InGaAl4As6 (P3m1)

InGaAl4As6 was derived from GaAl2P3 (P3m1; itself made from AlP by substitution) by replacing 50% of the Ga by In in an ordered pattern, then replacing P by As.

How was it computed?
Quantum ESPRESSO relaxed the cell in PBEsol, with GBRV 1.5 ultrasoft PBEsol pseudopotentials, cutoffs of 50 Ry for the orbitals and 400 Ry for the density, and Gaussian smearing of 0.02 eV. That geometry also served for the hybrid PBE0@PBE (GPAW). A copy was also relaxed with the machine-learned potential PET-OMat-S.

Computing times, on virtual CPUs of a shared server
Method | k-points | One run
PBEsol (Quantum ESPRESSO) | 7×7×1 | not given
GLLB-SC (GPAW) | 7×7×1 | 54 s on 2 CPUs
PBE0@PBE (GPAW) | 4×4×1 | 60 s on 2 CPUs
PET-OMat-S | n/a | under 1 s on 1 CPU
One run is the wall time to compute the 12-atom cell from scratch, at fixed geometry with those k-points, plus any analysis of its bands, orbitals and charges, which differs between methods.

What does the calculation predict?
Property | Method and value
Band gap (eV) | PBEsol gives 0.61, PBE0@PBE gives 2.09
Volume per atom (Å³) | PBEsol gives 23.70, PET-OMat-S gives 24.53
Bulk modulus (GPa) | PET-OMat-S gives 62

In PBEsol the gap is direct; the valence edge is mainly As p; the conduction edge is mainly Ga s and As s.

What is known of its stability?
At 0 K, PET-OMat-S finds no imaginary vibration in a supercell of 48 atoms.

Where are the atoms?
data_InGaAl4As6
_symmetry_space_group_name_H-M 'P3m1'
_symmetry_Int_Tables_number 156
_cell_length_a 4.061
_cell_length_b 4.061
_cell_length_c 19.906
_cell_angle_alpha 90
_cell_angle_beta 90
_cell_angle_gamma 120
loop_
_atom_site_label
_atom_site_fract_x
_atom_site_fract_y
_atom_site_fract_z
Al1 0.6667 0.3333 0.1728
Al2 0.6667 0.3333 0.6632
Al3 0.3333 0.6667 0.3364
Al4 0.3333 0.6667 0.8268
As1 0 0 0.1333
As2 0 0 0.6235
As3 0.6667 0.3333 0.2964
As4 0.6667 0.3333 0.787
As5 0.3333 0.6667 0.4598
As6 0.3333 0.6667 0.9495
In1 0 0 0.0014
Ga1 0 0 0.5001